Relaxed structures: LaIr2

In LaIr2, a fraction x of the Ir atoms was replaced by Co. Every composition used one cell of 6 atoms with 4 of these sites, and the atoms and the lattice relaxed.

LaIr2 (Fd-3m), relaxed in r2SCAN (our DFT code):
{"group": "Fd-3m", "origin": 2, "cell": {"a": 7.702}, "sites": [["Ir", "16d", 0, 0, 0.5], ["La", "8a", 0.125, 0.125, 0.125]]}

LaIr2 (Fd-3m), relaxed in r2SCAN+rVV10 (our DFT code):
{"group": "Fd-3m", "origin": 2, "cell": {"a": 7.672}, "sites": [["Ir", "16d", 0, 0, 0.5], ["La", "8a", 0.125, 0.125, 0.125]]}

LaIr2 (Fd-3m), relaxed in vdW-DF-cx (SIESTA):
{"group": "Fd-3m", "origin": 2, "cell": {"a": 7.65}, "sites": [["Ir", "16d", 0, 0, 0.5], ["La", "8a", 0.125, 0.125, 0.125]]}

La2CoIr3 (R-3m), relaxed in PBEsol (our DFT code):
{"group": "R-3m", "cell": {"a": 5.41, "c": 12.62}, "sites": [["Co", "3a", 0, 0, 0], ["Ir", "9d", 0, 0.5, 0.5], ["La", "6c", 0, 0, 0.3745]]}

La2CoIr3 (R-3m), relaxed in r2SCAN+rVV10 (our DFT code):
{"group": "R-3m", "cell": {"a": 5.443, "c": 12.645}, "sites": [["Co", "3b", 0, 0, 0.5], ["Ir", "9e", 0, 0.5, 0], ["La", "6c", 0, 0, 0.1259]]}

La2CoIr3 (R-3m), relaxed in HSE06 (our DFT code):
{"group": "R-3m", "cell": {"a": 5.431, "c": 12.687}, "sites": [["Co", "3a", 0, 0, 0], ["Ir", "9d", 0, 0.5, 0.5], ["La", "6c", 0, 0, 0.3742]]}

LaCoIr (Imma), relaxed in PBEsol (our DFT code):
{"group": "Imma", "cell": {"a": 5.174, "b": 5.402, "c": 7.283}, "sites": [["Co", "4d", 0.25, 0.25, 0.75], ["Ir", "4a", 0, 0, 0], ["La", "4e", 0, 0.25, 0.3784]]}

LaCoIr (Imma), relaxed in r2SCAN+rVV10 (our DFT code):
{"group": "Imma", "cell": {"a": 5.189, "b": 5.449, "c": 7.303}, "sites": [["Co", "4d", 0.25, 0.25, 0.75], ["Ir", "4a", 0, 0, 0], ["La", "4e", 0, 0.25, 0.3796]]}

LaCoIr (Imma), relaxed in HSE06 (our DFT code):
{"group": "Imma", "cell": {"a": 5.164, "b": 5.442, "c": 7.341}, "sites": [["Co", "4d", 0.25, 0.25, 0.75], ["Ir", "4a", 0, 0, 0], ["La", "4e", 0, 0.25, 0.3796]]}

LaCoIr (Imma), relaxed in vdW-DF-cx (SIESTA):
{"group": "Imma", "cell": {"a": 5.163, "b": 5.432, "c": 7.31}, "sites": [["Co", "4d", 0.25, 0.25, 0.75], ["Ir", "4a", 0, 0, 0], ["La", "4e", 0, 0.25, 0.3788]]}

La2Co3Ir (R-3m), relaxed in PBEsol (our DFT code):
{"group": "R-3m", "cell": {"a": 5.134, "c": 12.702}, "sites": [["Co", "9d", 0, 0.5, 0.5], ["Ir", "3a", 0, 0, 0], ["La", "6c", 0, 0, 0.3761]]}

La2Co3Ir (R-3m), relaxed in r2SCAN+rVV10 (our DFT code):
{"group": "R-3m", "cell": {"a": 5.15, "c": 12.805}, "sites": [["Co", "9d", 0, 0.5, 0.5], ["Ir", "3a", 0, 0, 0], ["La", "6c", 0, 0, 0.3767]]}

La2Co3Ir (R-3m), relaxed in HSE06 (our DFT code):
{"group": "R-3m", "cell": {"a": 5.112, "c": 12.968}, "sites": [["Co", "9d", 0, 0.5, 0.5], ["Ir", "3a", 0, 0, 0], ["La", "6c", 0, 0, 0.3783]]}

LaCo2 (Fd-3m), spin-polarized, relaxed in r2SCAN (our DFT code):
{"group": "Fd-3m", "origin": 2, "cell": {"a": 7.333}, "sites": [["Co", "16d", 0, 0, 0.5], ["La", "8a", 0.125, 0.125, 0.125]]}

LaCo2 (Fd-3m), spin-polarized, relaxed in r2SCAN+rVV10 (our DFT code):
{"group": "Fd-3m", "origin": 2, "cell": {"a": 7.29}, "sites": [["Co", "16d", 0, 0, 0.5], ["La", "8a", 0.125, 0.125, 0.125]]}

LaCo2 (Fd-3m), spin-polarized, relaxed in HSE06 (our DFT code):
{"group": "Fd-3m", "origin": 2, "cell": {"a": 7.582}, "sites": [["Co", "16d", 0, 0, 0.5], ["La", "8a", 0.125, 0.125, 0.125]]}
